Relaxed structures: NbP

Biaxial strain was applied to NbP in the (100) plane. Positive strain is tensile. The atoms and the rest of the lattice relaxed, so that the only stress is the imposed one.

NbP (I41md), -1.5% biaxial strain in the (100) plane, relaxed in PBE (VASP):
{"group": "Imm2", "cell": {"a": 3.293, "b": 3.388, "c": 11.262}, "sites": [["Nb", "2a", 0, 0, 0.5001], ["Nb", "2b", 0, 0.5, 0.7507], ["P", "2a", 0, 0, 0.0818], ["P", "2b", 0, 0.5, 0.3327]]}

NbP (I41md), -3% biaxial strain in the (100) plane, relaxed in PBE (VASP):
{"group": "Imm2", "cell": {"a": 3.242, "b": 3.433, "c": 11.09}, "sites": [["Nb", "2a", 0, 0, 0.7516], ["Nb", "2b", 0, 0.5, 0.5001], ["P", "2a", 0, 0, 0.3329], ["P", "2b", 0, 0.5, 0.0807]]}

NbP (I41md), -4.5% biaxial strain in the (100) plane, relaxed in PBE (VASP):
{"group": "Imm2", "cell": {"a": 3.192, "b": 3.481, "c": 10.919}, "sites": [["Nb", "2a", 0, 0, 0.7524], ["Nb", "2b", 0, 0.5, 0.5003], ["P", "2a", 0, 0, 0.333], ["P", "2b", 0, 0.5, 0.0795]]}

NbP (I41md), -4.5% biaxial strain in the (100) plane, other dimensions held, relaxed in PBE (VASP):
{"group": "Imm2", "cell": {"a": 3.192, "b": 3.343, "c": 10.919}, "sites": [["Nb", "2a", 0, 0, 0.7514], ["Nb", "2b", 0, 0.5, 0.5003], ["P", "2a", 0, 0, 0.3328], ["P", "2b", 0, 0.5, 0.0808]]}
